Crystal record: NaCa2AlS4 (I-42m)

NaCa2AlS4 was built from NaMg2AlS4 (I-42m) by replacing Mg by Ca.

Method
The geometry is from r2SCAN (our DFT code, 500 eV cutoff) under symmetry constraints. Values from the hybrid HSE06 (our DFT code) and PBEsol (our DFT code) follow a separate relaxation.

Computing times, on virtual CPUs of a shared Intel Xeon server
Method | k-points | One run
r2SCAN (our DFT code) | 5×5×5 | 70 s on 1 CPU
PBEsol (our DFT code) | 5×5×5 | 49 s on 1 CPU
DSH (VASP) | 3×3×3 | not given
HSE06 (our DFT code) | 3×3×3 | 87 s on 1 CPU
One run is the wall time to compute the 8-atom cell from scratch, at fixed geometry with those k-points, plus any analysis of its bands, orbitals and charges, which differs between methods. One run of DSH (VASP) leaves out the run for its permittivity. Semilocal runs correct the energies, forces and stresses of HSE06 (our DFT code) for a coarse k-mesh, and a single run's time leaves them out.

The cell's proportions changed by 24% as it relaxed. The formation energy's elemental references include the S8 molecule. The HSE06 k-mesh is coarse, which can put its gap about 0.05 eV off.

Structure
The crystal is tetragonal (I-42m). Its primitive cell in fractional coordinates:
a, b, c = 6.63, 6.63, 6.63 Å; α, β, γ = 119.59°, 119.59°, 90.71°
Na 0 0 0
Ca 0.25 0.75 0.5
Ca 0.75 0.25 0.5
Al 0.5 0.5 0
S 0.1741 0.5999 0
S 0.4001 0.4001 0.5742
S 0.5999 0.1741 0
S 0.8259 0.8259 0.4258

Na has 4 S at 2.91 Å; Ca has 4 S at 2.70 Å; Al has 4 S at 2.27 Å.

Properties
Property | r2SCAN | HSE06 | PBEsol
Band gap (eV) | 3.79 | 4.27 | 3.07
Formation energy (eV/atom) | −1.796 | −1.698 | −1.561
Volume per atom (Å³) | 25.92 | 26.75 | 24.92
Mean static permittivity | 8.1 | n/a | 9.3
Harmonic-mean electron mass (m_e) | 0.326 | 0.321 | 0.305
Harmonic-mean hole mass (m_e) | 2.16 | 2.69 | 1.72

In r2SCAN the gap is indirect; the valence edge is mainly S p; the conduction edge is mainly Na s, S s and Ca s.

Stability
At 0 K, r2SCAN finds no imaginary vibration at the zone centre, though PBEsol finds it unstable against strain.